Relaxed structures: NiCu

Films of NiCu with (11-20) faces were cut to different thicknesses. Each has the bulk's composition, and bare surfaces. The in-plane lattice was held at the bulk's, and all atoms relaxed.

The (11-20) surface of NiCu (P-6m2), 3.7 Å film, relaxed in PBEsol (Quantum ESPRESSO):
6
Lattice="4.0939 0 0 0 4.2668 0 0 0 15.4669" pbc="T T F"
Cu 2.047 2.16 6.526
Ni 0 3.519 6.616
Cu 2.047 0.047 7.733
Ni 0 1.396 7.733
Cu 2.047 2.16 8.941
Ni 0 3.519 8.851

The (11-20) surface of NiCu (P-6m2), 4.9 Å film, relaxed in PBEsol (Quantum ESPRESSO):
8
Lattice="4.0939 0 0 0 4.2668 0 0 0 16.7004" pbc="T T F"
Cu 2.047 2.154 6.538
Ni 0 3.515 6.628
Cu 2.047 0.031 7.672
Ni 0 1.411 7.718
Cu 2.047 2.165 9.029
Ni 0 3.544 8.982
Ni 0 1.382 10.072
Cu 2.047 0.021 10.162

The (11-20) surface of NiCu (P-6m2), 6.2 Å film, relaxed in PBEsol (Quantum ESPRESSO):
10
Lattice="4.0939 0 0 0 4.2668 0 0 0 17.9338" pbc="T T F"
Cu 2.047 2.151 6.521
Ni 0 3.517 6.654
Cu 2.047 0.028 7.684
Ni 0 1.407 7.72
Cu 2.047 2.141 8.967
Ni 0 3.562 8.967
Cu 2.047 0.028 10.25
Ni 0 1.407 10.214
Ni 0 3.517 11.279
Cu 2.047 2.151 11.412

The (11-20) surface of NiCu (P-6m2), 7.4 Å film, relaxed in PBEsol (Quantum ESPRESSO):
12
Lattice="4.0939 0 0 0 4.2668 0 0 0 19.1673" pbc="T T F"
Cu 2.047 2.148 6.522
Ni 0 3.507 6.65
Cu 2.047 0.028 7.672
Ni 0 1.404 7.743
Cu 2.047 2.148 8.972
Ni 0 3.565 8.973
Cu 2.047 0.014 10.195
Ni 0 1.432 10.195
Ni 0 3.538 11.424
Cu 2.047 2.162 11.495
Ni 0 1.374 12.517
Cu 2.047 0.014 12.646
